Trigonal PtZnSi2 from first principles

This crystal was derived from PtZnSn2 (P-3m1; itself made from SnCu by substitution) by replacing Sn by Si.

Structure relaxed by LDA in the program VASP. Relaxed separately: the machine-learned potential SevenNet-0.

Computing times, on virtual CPUs of a shared server
Method | k-points | One run
LDA (VASP) | 10×10×7 | 37 s on 1 CPU
r2SCAN (VASP) | 10×10×7 | 6.2 min on 1 CPU
SevenNet-0 | n/a | under 1 s on 1 CPU
One run is the wall time to compute the 4-atom cell from scratch, at fixed geometry with those k-points, plus any analysis of its bands, orbitals and charges, which differs between methods.

The density of states is a broadened average over interpolated bands, and can be 20% or more from the value at the Fermi level itself. The Fermi velocity is from interpolated bands, which at times puts it 10 to 20% too low.

data_PtZnSi2
_symmetry_space_group_name_H-M 'P-3m1'
_symmetry_Int_Tables_number 164
_cell_length_a 3.867
_cell_length_b 3.867
_cell_length_c 4.99
_cell_angle_alpha 90
_cell_angle_beta 90
_cell_angle_gamma 120
loop_
_atom_site_label
_atom_site_fract_x
_atom_site_fract_y
_atom_site_fract_z
Zn1 0 0 0
Si1 0.3333 0.6667 0.2931
Pt1 0 0 0.5

At 0 K, SevenNet-0 finds it unstable, with imaginary vibration at the zone centre (down to 56i cm⁻¹).

Property | LDA | SevenNet-0
Formation energy (eV/atom) | −0.243 | −0.279
Volume per atom (Å³) | 16.15 | 16.99
Density of states at E_F (states/eV per atom) | 0.42 | n/a
Mean Fermi velocity (10⁵ m/s) | 7.7 | n/a

It has no band gap in LDA.